Crystal record: Pb2Sn8SeSTe8 (Cmmm)

Pb2Sn8SeSTe8 was modelled from PbSn4SeTe4 (I4/mmm; itself made from PbSn4Te5 by substitution) by replacing 50% of the Se by S in an ordered pattern.

r2SCAN: meta-GGA DFT (VASP), gave the structure
PBEsol: plane-wave DFT (GPAW), relaxed for itself
MACE-MPA-0: machine-learned potential, relaxed for itself

Computing times, on virtual CPUs of a shared Intel Xeon server
Method | k-points | One run
r2SCAN (VASP) | 3×3×3 | not given
r2SCAN (GPAW) | 3×3×3 | 47 min on 8 CPUs
PBEsol (GPAW) | 3×3×3 | 12 min on 8 CPUs
HSE06 (VASP) | 2×2×2 | not given
MACE-MPA-0 | n/a | under 1 s on 1 CPU
One run is the wall time to compute the 20-atom cell from scratch, at fixed geometry with those k-points, plus any analysis of its bands, orbitals and charges, which differs between methods.

The formation energy's elemental references include the S8 molecule.

The crystal is orthorhombic (Cmmm). Its primitive cell in POSCAR format:
Pb2Sn8SeSTe8
1.0
4.4531 4.4531 0
4.4529 -4.4529 0
-2.2266 -2.2266 -15.9311
S Se Sn Te Pb
1 1 8 8 2
Direct
0.5 0 0
0 0.5 0
0.5924 0 0.1847
0.0968 0.5 0.1936
0.7006 0.5 0.4013
0.2017 0 0.4033
0.7983 0 0.5967
0.2994 0.5 0.5987
0.9032 0.5 0.8064
0.4076 0 0.8153
0.8996 0 0.7992
0.3997 0.5 0.7994
0.6003 0.5 0.2006
0.1004 0 0.2008
0.6984 0 0.3967
0.199 0.5 0.3981
0.801 0.5 0.6019
0.3016 0 0.6033
0 0 0
0.5 0.5 0

Property | r2SCAN | PBEsol | MACE-MPA-0
Formation energy (eV/atom) | −0.355 | −0.347 | −0.346
Volume per atom (Å³) | 31.59 | 30.22 | 31.95
Bulk modulus (GPa) | n/a | n/a | 38

It has no band gap in r2SCAN. With 5×5×5 k-points in place of 3×3×3, r2SCAN gives a formation energy of −0.324 eV/atom. mBJ in the program VASP has no result, as it failed a test of convergence.

At 0 K, MACE-MPA-0 finds it unstable, with imaginary vibration at the zone centre (down to 57i cm⁻¹).